Relaxed structures: Ag

Hydrostatic pressure was applied to Ag. The atoms and the lattice relaxed at each pressure.

Ag (P63/mmc), relaxed in PBE+rVV10L (VASP):
{"group": "P6_3/mmc", "cell": {"a": 2.893, "c": 4.806}, "sites": [["Ag", "2c", "1/3", "2/3", 0.25]]}

Ag (P63/mmc), at 1.5 GPa, relaxed in PBEsol (our DFT code):
{"group": "P6_3/mmc", "cell": {"a": 2.839, "c": 4.718}, "sites": [["Ag", "2c", "1/3", "2/3", 0.25]]}

Ag (P63/mmc), at 1.5 GPa, relaxed in r2SCAN (our DFT code):
{"group": "P6_3/mmc", "cell": {"a": 2.871, "c": 4.777}, "sites": [["Ag", "2c", "1/3", "2/3", 0.25]]}

Ag (P63/mmc), at 1.5 GPa, relaxed in LDA (SIESTA):
{"group": "P6_3/mmc", "cell": {"a": 2.806, "c": 4.646}, "sites": [["Ag", "2c", "1/3", "2/3", 0.25]]}

Ag (P63/mmc), at 3 GPa, relaxed in PBEsol (our DFT code):
{"group": "P6_3/mmc", "cell": {"a": 2.829, "c": 4.699}, "sites": [["Ag", "2c", "1/3", "2/3", 0.25]]}

Ag (P63/mmc), at 3 GPa, relaxed in r2SCAN (our DFT code):
{"group": "P6_3/mmc", "cell": {"a": 2.859, "c": 4.755}, "sites": [["Ag", "2c", "1/3", "2/3", 0.25]]}

Ag (P63/mmc), at 3 GPa, relaxed in LDA (SIESTA):
{"group": "P6_3/mmc", "cell": {"a": 2.801, "c": 4.627}, "sites": [["Ag", "2c", "1/3", "2/3", 0.25]]}

Ag (P63/mmc), at 4.5 GPa, relaxed in PBEsol (our DFT code):
{"group": "P6_3/mmc", "cell": {"a": 2.819, "c": 4.681}, "sites": [["Ag", "2c", "1/3", "2/3", 0.25]]}

Ag (P63/mmc), at 4.5 GPa, relaxed in PBE+rVV10L (VASP):
{"group": "P6_3/mmc", "cell": {"a": 2.855, "c": 4.74}, "sites": [["Ag", "2c", "1/3", "2/3", 0.25]]}

Ag (P63/mmc), at 4.5 GPa, relaxed in r2SCAN (our DFT code):
{"group": "P6_3/mmc", "cell": {"a": 2.848, "c": 4.735}, "sites": [["Ag", "2c", "1/3", "2/3", 0.25]]}

Ag (P63/mmc), at 4.5 GPa, relaxed in LDA (SIESTA):
{"group": "P6_3/mmc", "cell": {"a": 2.79, "c": 4.615}, "sites": [["Ag", "2c", "1/3", "2/3", 0.25]]}
